Trigonal K2Fe4O7 from first principles

The starting structure is Materials Project mp-1120752.

VASP relaxed the atoms and the lattice in PBE+U, with PBE PAW potentials (O, K_sv, Fe_pv), a 520 eV cutoff, Gaussian smearing of 0.05 eV, U = 5.3 eV on Fe d and 5×5×2 k-points along the computed cell's own vectors. r2SCAN was run once at that geometry, with no U, from the same starting spins. The spins are collinear and spin–orbit coupling is left out, so no moment has an orbital part. An atom's moment is the part within a sphere round it, so the atoms' moments needn't add up to the cell's. In a test, such moments on V to Ni lay typically 0.2 to 0.4 μB from measured ordered moments. In a test, a search of spin orders like the one below ended with antiparallel spins for three in four known antiferromagnets, and with parallel ones for seven in eight ferromagnets.

Computing times, on virtual CPUs of a shared Intel Xeon server
Method | k-points | Work | Runs | Total CPU time
PBE+U (VASP) | 5×5×2 | 1 cell of 26 atoms, relaxed | 7 | 1.9 h
r2SCAN (VASP) | 5×5×2 | 1 cell of 26 atoms, fixed geometry | 1 | 66 min
A total includes any relaxation, mostly from another method's geometry, and further runs for band edges, spin states, other properties or references, whose cells and meshes can differ.

The PBE+U formation energy is against the pure elements, each relaxed by the same method but with no U on Fe. It includes the fitted corrections of Wang et al. (2021) that the Materials Project uses: −0.687 eV for each O and −2.256 eV for each Fe. In a test on known compounds, such values lay typically 0.05 eV per atom from measured enthalpies, and over 0.18 in one case of ten. It doesn't show whether the crystal is stable against other compounds.

The crystal is trigonal (P-31m). Its 26-atom cell in extended XYZ format, in Å:
26
Lattice="5.2703 0 0 -2.6351 4.5642 0 0 0 13.8854" pbc="T T T"
O -1.71 2.962 2.333
O -0.925 1.602 4.609
O 0 0 0
O 0.925 1.602 2.333
O 1.71 2.962 4.609
O 1.85 0 4.609
O 3.42 0 2.333
O -1.71 2.962 9.276
O -0.925 1.602 11.552
O 0 0 6.943
O 0.925 1.602 9.276
O 1.71 2.962 11.552
O 1.85 0 11.552
O 3.42 0 9.276
K 0 3.043 0
K 2.635 1.521 0
K 0 3.043 6.943
K 2.635 1.521 6.943
Fe 0 0 1.878
Fe 0 0 5.065
Fe 0 3.043 3.471
Fe 2.635 1.521 3.471
Fe 0 0 8.82
Fe 0 0 12.008
Fe 0 3.043 10.414
Fe 2.635 1.521 10.414

Spin moments in μB, in the same order of atoms:
PBE+U: −0.03 −0.03 0.00 −0.03 −0.03 −0.03 −0.03 0.03 0.03 0.00 0.03 0.03 0.03 0.03 0.00 0.00 0.00 0.00 4.12 4.12 −4.25 −4.25 −4.12 −4.12 4.25 4.25
r2SCAN: −0.04 −0.04 0.00 −0.04 −0.04 −0.04 −0.04 0.04 0.04 0.00 0.04 0.04 0.04 0.04 0.00 0.00 0.00 0.00 3.84 3.84 −4.05 −4.05 −3.84 −3.84 4.05 4.05

Net spin moment of the 26-atom cell: PBE+U gives 0.00 μB, r2SCAN gives 0.00 μB
Formation energy: PBE+U gives −1.768 eV/atom
Volume: PBE+U gives 12.85 Å³ per atom

In PBE+U the state given has antiparallel spins that cancel, and a gap at the computed k-points. Its spins started with sizes of 5 μB on Fe. The cell was doubled to hold this order. The crystal was first relaxed from a start with parallel spins, and two other patterns of signs were then tried at that geometry. The lower lay 220 meV per atom of Fe below the first state, so it was relaxed in its turn and is the one given. The first had parallel spins, with a net moment of 40.00 μB for this cell. An order that wasn't tried may lie lower. The relaxation kept the symmetry of the atoms and their starting spins. Any distortions of under 0.02 Å were then averaged out.